Magnetic moments of Sr3RuMn2O9 (P63/mmc)

The starting structure is that of BaRuO3 (P63/mmc), with the Ru on one of its sites replaced by Mn, and Ba replaced by Sr.

Method
VASP relaxed the atoms and the lattice in PBE+U, with PBE PAW potentials (O, Mn_pv, Sr_sv, Ru_pv), a 520 eV cutoff, Gaussian smearing of 0.05 eV, U = 3.9 eV on Mn d and 5×5×2 k-points along the computed cell's own vectors. r2SCAN was run once at that geometry, with no U, from the same starting spins. The spins are collinear and spin–orbit coupling is left out, so no moment has an orbital part. An atom's moment is the part within a sphere round it, so the atoms' moments needn't add up to the cell's. In a test, such moments on V to Ni lay typically 0.2 to 0.4 μB from measured ordered moments. In a test, a search of spin orders like the one below ended with antiparallel spins for three in four known antiferromagnets, and with parallel ones for seven in eight ferromagnets.

Computing times, on virtual CPUs of a shared server
Method | k-points | Work | Runs | Total CPU time
PBE+U (VASP) | 5×5×2 | 1 cell of 30 atoms, relaxed | 9 | 7.3 h
r2SCAN (VASP) | 5×5×2 | 1 cell of 30 atoms, fixed geometry | 1 | 80 min
A total includes any relaxation, mostly from another method's geometry, and further runs for band edges, spin states, other properties or references, whose cells and meshes can differ.

A machine-learned potential finds that the relaxed structure, once disturbed, distorts and gains about 16 meV per atom or more. In a metal, r2SCAN tends to overstate moments. The PBE+U formation energy is against the pure elements, each relaxed by the same method but with no U on Mn. It includes the fitted corrections of Wang et al. (2021) that the Materials Project uses: −0.687 eV for each O and −1.668 eV for each Mn. In a test on known compounds, such values lay typically 0.05 eV per atom from measured enthalpies, and over 0.18 in one case of ten. It doesn't show whether the crystal is stable against other compounds.

Structure
The crystal is hexagonal (P63/mmc). Its 30-atom cell in fractional coordinates:
a, b, c = 5.587, 5.587, 13.823 Å; α, β, γ = 90°, 90°, 120°
O 0.6703 0.8351 0.918
O 0.1649 0.8351 0.918
O 0.1649 0.3297 0.918
O 0.8351 0.6703 0.418
O 0.8351 0.6703 0.082
O 0.3297 0.1649 0.418
O 0.8351 0.1649 0.418
O 0.1649 0.8351 0.582
O 0.6703 0.8351 0.582
O 0.3297 0.1649 0.082
O 0.8351 0.1649 0.082
O 0.1649 0.3297 0.582
O 0.4887 0.9773 0.75
O 0.5113 0.4887 0.25
O 0.9773 0.4887 0.25
O 0.0227 0.5113 0.75
O 0.4887 0.5113 0.75
O 0.5113 0.0227 0.25
Mn 0.6667 0.3333 0.3424
Mn 0.3333 0.6667 0.8424
Mn 0.3333 0.6667 0.6576
Mn 0.6667 0.3333 0.1576
Sr 0.6667 0.3333 0.9027
Sr 0.3333 0.6667 0.4027
Sr 0.3333 0.6667 0.0973
Sr 0.6667 0.3333 0.5973
Sr 0 0 0.25
Sr 0 0 0.75
Ru 0 0 0
Ru 0 0 0.5

Spin moments in μB, in the same order of atoms:
PBE+U: 0.12 0.12 0.12 −0.12 0.12 −0.12 −0.12 −0.12 −0.12 0.12 0.12 −0.12 0.00 0.00 0.00 0.00 0.00 0.00 3.42 −3.42 3.42 −3.42 0.00 0.00 0.00 0.00 0.00 0.00 1.70 −1.70
r2SCAN: −0.09 −0.09 −0.09 0.09 −0.09 0.09 0.09 0.09 0.09 −0.09 −0.09 0.09 0.00 0.00 0.00 0.00 0.00 0.00 −3.14 3.14 −3.14 3.14 0.00 0.00 0.00 0.00 0.00 0.00 −1.75 1.75

Results
Net spin moment of the 30-atom cell: PBE+U gives 0.00 μB, r2SCAN gives 0.01 μB
Formation energy: PBE+U gives −2.393 eV/atom
Volume: PBE+U gives 12.46 Å³ per atom

In PBE+U the state given has antiparallel spins that cancel, and no gap or one of under 0.1 eV. Its spins started with sizes of 5 μB on Mn and 2 μB on Ru. The crystal was first relaxed from a start with parallel spins, and two other patterns of signs were then tried at that geometry. The lower lay 47 meV per atom of Mn or Ru below the first state, so it was relaxed in its turn and is the one given. The first had parallel spins, with a net moment of 17.66 μB for this cell. An order that wasn't tried may lie lower. The relaxation kept the symmetry of the atoms and their starting spins. Any distortions of under 0.02 Å were then averaged out.